Relaxed structures: Ba2LaCu2TaO8

One point defect at a time was put into Ba2LaCu2TaO8: Ta-on-Cu antisite; Ba vacancy; H interstitial. The perfect cell has 28 atoms. Its lattice was held, and the atoms relaxed.

Ba2LaCu2TaO8 (P4/mmm), relaxed in PBEsol (VASP):
{"group": "P4/mmm", "cell": {"a": 3.956, "c": 11.901}, "sites": [["Ba", "2g", 0, 0, 0.1956], ["Cu", "2h", 0.5, 0.5, 0.3548], ["La", "1b", 0, 0, 0.5], ["O", "2f", 0, 0.5, 0], ["O", "2h", 0.5, 0.5, 0.1652], ["O", "4i", 0, 0.5, 0.3696], ["Ta", "1c", 0.5, 0.5, 0]]}

A neutral Ta-on-Cu antisite in Ba2LaCu2TaO8 (P4/mmm), 28-atom cell, relaxed in PBEsol (VASP):
28
Lattice="-3.9557 3.9557 0 -3.9557 -3.9557 0 3.9557 0 11.9012" pbc="T T T"
Ta -1.978 1.978 0.088
O -1.978 -1.978 1.876
O -1.978 1.978 1.938
Ba -3.956 0 2.425
Ba 0 0 2.425
O -3.965 -1.978 4.391
O -5.933 -0.009 4.391
O -1.978 0.009 4.391
O -3.947 1.978 4.391
Cu -1.978 1.978 4.386
Cu -1.978 -1.978 4.472
La -3.956 0 5.83
La 0 0 5.83
O -0.066 -1.978 7.483
O -1.978 -0.066 7.483
O 1.978 0.066 7.483
O 0.066 1.978 7.483
Ta -1.978 -1.978 7.809
Cu -1.978 1.978 7.807
O -1.978 -1.978 9.733
Ba -3.956 0 9.758
Ba 0 0 9.758
O -1.978 1.978 9.865
O -0.021 -1.978 11.764
O -1.978 -0.021 11.764
O 1.978 0.021 11.764
O 0.021 1.978 11.764
Ta -1.978 1.978 11.867

A neutral Ba vacancy in Ba2LaCu2TaO8 (P4/mmm), 28-atom cell, relaxed in PBEsol (VASP):
{"group": "I4mm", "cell": {"a": 5.594, "c": 23.802}, "sites": [["Ba", "2a", 0, 0, 0.4064], ["Ba", "2a", 0, 0, 0.596], ["Ba", "2a", 0, 0, 0.9089], ["Cu", "4b", 0, 0.5, 0.1688], ["Cu", "4b", 0, 0.5, 0.3294], ["La", "2a", 0, 0, 0.244], ["La", "2a", 0, 0, 0.7515], ["O", "4b", 0, 0.5, 0.0826], ["O", "4b", 0, 0.5, 0.4154], ["O", "8c", 0.2432, 0.2432, 0.6863], ["O", "8c", 0.2455, 0.2455, 0.4967], ["O", "8c", 0.2482, 0.2482, 0.316], ["Ta", "4b", 0, 0.5, 0.0033]]}

A neutral H interstitial in Ba2LaCu2TaO8 (P4/mmm), 28-atom cell, relaxed in PBEsol (VASP):
{"group": "I4mm", "cell": {"a": 5.594, "c": 23.802}, "sites": [["Ba", "2a", 0, 0, 0.1043], ["Ba", "2a", 0, 0, 0.4002], ["Ba", "2a", 0, 0, 0.6008], ["Ba", "2a", 0, 0, 0.8967], ["Cu", "4b", 0, 0.5, 0.1802], ["Cu", "4b", 0, 0.5, 0.3207], ["H", "2a", 0, 0, 0.0004], ["La", "2a", 0, 0, 0.2511], ["La", "2a", 0, 0, 0.7499], ["O", "4b", 0, 0.5, 0.0826], ["O", "4b", 0, 0.5, 0.4183], ["O", "8c", 0.2448, 0.2448, 0.0005], ["O", "8c", 0.2498, 0.2498, 0.3154], ["O", "8c", 0.2498, 0.2498, 0.6855], ["Ta", "4b", 0, 0.5, 0.0005]]}
